Computed properties of Sc2BiSbSe4Te2 (Cm)

Sc2BiSbSe4Te2 was derived from ScSbSe2Te (R3m; itself made from Sb2Se2Te by substitution) by replacing 50% of the Sb by Bi in an ordered pattern.

GPAW relaxed the cell in PBE+D3(BJ), with GPAW's PBE PAW data sets, plane waves to 550 eV, Gaussian smearing of 0.02 eV, D3(BJ) dispersion. That geometry also served for the hybrid HSE06 (VASP). A copy was also relaxed with the machine-learned potential PET-OMat-S+D3(BJ).

Computing times, on virtual CPUs of a shared server
Method | k-points | One run
PBE+D3(BJ) (GPAW) | 6×4×3 | 7.8 min on 6 CPUs
LAK (VASP) | 6×4×3 | not given
HSE06 (VASP) | 4×2×2 | not given
PET-OMat-S+D3(BJ) | n/a | under 1 s on 1 CPU
One run is the wall time to compute the 10-atom cell from scratch, at fixed geometry with those k-points, plus any analysis of its bands, orbitals and charges, which differs between methods.

Spin-orbit coupling is left out of the properties listed below, though the crystal holds Bi, Sb and Te.

The crystal is monoclinic (Cm). Its primitive cell in fractional coordinates:
a, b, c = 3.999, 6.921, 9.854 Å; α, β, γ = 96.76°, 101.71°, 90°
Sc 0.9096 0.3029 0.8193
Sc 0.4103 0.8038 0.8205
Se 0.9937 0.0001 0.9874
Se 0.4926 0.4958 0.9852
Se 0.3404 0.1131 0.6809
Se 0.8399 0.6138 0.6797
Bi 0.1003 0.7012 0.2006
Sb 0.6052 0.2 0.2104
Te 0.698 0.9029 0.3959
Te 0.1973 0.3955 0.3947

Band gap (eV): PBE+D3(BJ) gives 0.41, HSE06 gives 0.89
Formation energy (eV/atom): PBE+D3(BJ) gives −0.943, PET-OMat-S+D3(BJ) gives −0.940
Volume per atom (Å³): PBE+D3(BJ) gives 26.51, PET-OMat-S+D3(BJ) gives 26.45
Bulk modulus (GPa): PET-OMat-S+D3(BJ) gives 44

In PBE+D3(BJ) the gap is direct; the valence edge is mainly Se p and Te p; the conduction edge is mainly Sc d.

At 0 K, PET-OMat-S+D3(BJ) finds no imaginary vibration in a supercell of 80 atoms.